Relaxed structures: TaV2

One point defect at a time was put into TaV2: V vacancy; Ta vacancy. The perfect cell has 24 atoms. Its lattice was held, and the atoms relaxed.

A neutral V vacancy in TaV2 (Fd-3m), 24-atom cell, relaxed in PBE (GPAW):
{"group": "R-3m", "cell": {"a": 10.1, "c": 12.37}, "sites": [["Ta", "6c", 0, 0, 0.37], ["Ta", "18h", 0.012, 0.506, 0.377], ["V", "9e", 0, 0.5, 0], ["V", "18g", 0, 0.2518, 0.5], ["V", "18h", 0.0824, 0.1648, 0.1531]]}

A neutral Ta vacancy in TaV2 (Fd-3m), 24-atom cell, relaxed in PBE (GPAW):
{"group": "P-43m", "cell": {"a": 7.142}, "sites": [["Ta", "3c", 0, 0.5, 0.5], ["Ta", "4e", 0.2563, 0.2563, 0.2563], ["V", "4e", 0.3742, 0.3742, 0.6258], ["V", "12i", 0.1269, 0.1269, 0.6208]]}
